Relaxed structures: Ir3PtNi4Si8

One point defect at a time was put into Ir3PtNi4Si8: Ni vacancy (site 2 of 4); Ni interstitial. The perfect cell has 32 atoms. Its lattice was held, and the atoms relaxed.

A neutral Ni vacancy (site 2 of 4) in Ir3PtNi4Si8 (Pm), 32-atom cell, relaxed in r2SCAN:
31
Lattice="-5.3536 -3.387 -0.0046 5.3536 -3.387 0.0046 0.0099 -3.387 11.6749" pbc="T T T"
Si -1.76 -3.393 0.263
Si 3.593 -3.381 0.268
Pt 0.004 -5.081 1.044
Pt 0.018 -1.694 1.028
Ir -2.662 -5.081 1.706
Ir 2.691 -5.081 1.685
Si 1.014 -6.764 2.512
Si 1.014 -3.398 2.512
Si -0.959 -1.694 3.378
Si -1.026 -5.081 3.453
Ir 2.694 -3.468 4.22
Ir -2.659 -3.306 4.215
Ir 0.019 -6.791 4.768
Ir 0.019 -3.37 4.768
Si -3.592 -5.081 5.511
Si 1.669 -5.081 5.646
Si -1.684 -6.812 6.481
Si -1.684 -3.349 6.481
Ni -0.041 -8.468 7.018
Ni -0.034 -5.081 7.068
Ni -2.687 -5.081 7.698
Si 0.97 -6.793 8.273
Si 0.97 -3.368 8.273
Si -1.049 -8.468 9.09
Si -0.944 -5.081 9.2
Ni -2.64 -6.758 9.786
Ni 2.714 -6.791 9.79
Ni 0.022 -6.797 10.428
Ni 0.022 -3.364 10.428
Si 1.754 -5.081 11.015
Si 1.748 -8.468 11.051

A neutral Ni vacancy (site 2 of 4) in Ir3PtNi4Si8 (Pm), 32-atom cell, relaxed in PBEsol:
31
Lattice="-5.3404 -3.3787 -0.0045 5.3404 -3.3787 0.0045 0.0097 -3.3787 11.6184" pbc="T T T"
Si -1.756 -3.383 0.255
Si 3.584 -3.374 0.26
Pt -0.012 -5.068 1.022
Pt 0.006 -1.689 1.028
Ir -2.679 -5.068 1.689
Ir 2.682 -5.068 1.678
Si 1.008 -6.732 2.502
Si 1.008 -3.405 2.502
Si -1.079 -5.068 3.423
Si -0.913 -1.689 3.409
Ir 2.702 -3.489 4.19
Ir -2.638 -3.268 4.185
Ir 0.037 -6.686 4.771
Ir 0.037 -3.45 4.771
Si -3.593 -5.068 5.444
Si 1.721 -5.068 5.714
Si -1.682 -6.805 6.476
Si -1.682 -3.331 6.476
Ni -0.018 -8.447 6.964
Ni -0.064 -5.068 7.041
Ni -2.698 -5.068 7.662
Si 0.976 -6.772 8.211
Si 0.976 -3.364 8.211
Si -1.062 -8.447 9.029
Si -0.955 -5.068 9.166
Ni 2.713 -6.769 9.721
Ni -2.627 -6.746 9.716
Ni 0.03 -6.789 10.378
Ni 0.03 -3.347 10.378
Si 1.728 -5.068 10.941
Si 1.737 -8.447 10.981

A neutral Ni interstitial in Ir3PtNi4Si8 (Pm), 32-atom cell, relaxed in r2SCAN (doubtful: the result may have an error that comes from the set-up or the analysis):
33
Lattice="-5.3536 -3.387 -0.0046 5.3536 -3.387 0.0046 0.0099 -3.387 11.6749" pbc="T T T"
Si 3.533 -3.451 0.338
Si -1.821 -3.434 0.335
Pt -0.066 -5.136 1.133
Pt -0.066 -1.748 1.127
Ir 2.623 -5.134 1.746
Ir -2.734 -5.137 1.763
Si 0.929 -6.822 2.567
Si 0.929 -3.449 2.567
Si -1.042 -5.136 3.464
Si -1.05 -1.749 3.477
Ir -2.712 -3.443 4.204
Ir 2.642 -3.442 4.208
Ir -0.033 -6.818 4.819
Ir -0.033 -3.454 4.819
Si -3.696 -5.136 5.556
Si 1.675 -5.136 5.587
Si -1.775 -6.799 6.463
Si -1.775 -3.472 6.463
Ni -0.144 -8.523 7.016
Ni -0.082 -5.136 7.067
Ni -2.747 -5.136 7.727
Ni 2.664 -5.136 7.687
Si 0.937 -6.996 8.235
Si 0.938 -3.276 8.235
Si -1.025 -8.523 9.2
Ni 0.925 -5.136 9.294
Si -1.22 -5.136 9.355
Ni -2.701 -6.823 9.845
Ni 2.653 -6.835 9.849
Ni -0.08 -6.961 10.547
Ni -0.079 -3.31 10.546
Si 1.684 -8.522 11.126
Si 1.741 -5.136 11.252

A neutral Ni interstitial in Ir3PtNi4Si8 (Pm), 32-atom cell, relaxed in PBEsol (doubtful: the result may have an error that comes from the set-up or the analysis):
33
Lattice="-5.3404 -3.3787 -0.0045 5.3404 -3.3787 0.0045 0.0097 -3.3787 11.6184" pbc="T T T"
Si -1.818 -3.422 0.336
Si 3.526 -3.445 0.334
Pt -0.075 -5.123 1.113
Pt -0.08 -1.744 1.113
Ir -2.736 -5.128 1.756
Ir 2.605 -5.119 1.751
Si 0.929 -6.808 2.549
Si 0.925 -3.438 2.552
Si -1.022 -5.124 3.438
Si -1.058 -1.744 3.476
Ir -2.692 -3.464 4.179
Ir 2.648 -3.404 4.186
Ir -0.019 -6.796 4.808
Ir -0.019 -3.45 4.809
Si 1.689 -5.124 5.543
Si -3.7 -5.123 5.556
Si -1.766 -6.773 6.447
Si -1.767 -3.473 6.447
Ni -0.181 -8.502 6.972
Ni -0.081 -5.123 7.026
Ni 2.647 -5.123 7.647
Ni -2.737 -5.123 7.709
Si 0.931 -6.982 8.174
Si 0.931 -3.265 8.173
Si -1.034 -8.501 9.168
Ni 0.929 -5.124 9.239
Si -1.21 -5.124 9.328
Ni -2.691 -6.813 9.787
Ni 2.651 -6.812 9.789
Ni -0.07 -6.935 10.503
Ni -0.067 -3.31 10.501
Si 1.675 -8.501 11.056
Si 1.734 -5.124 11.195
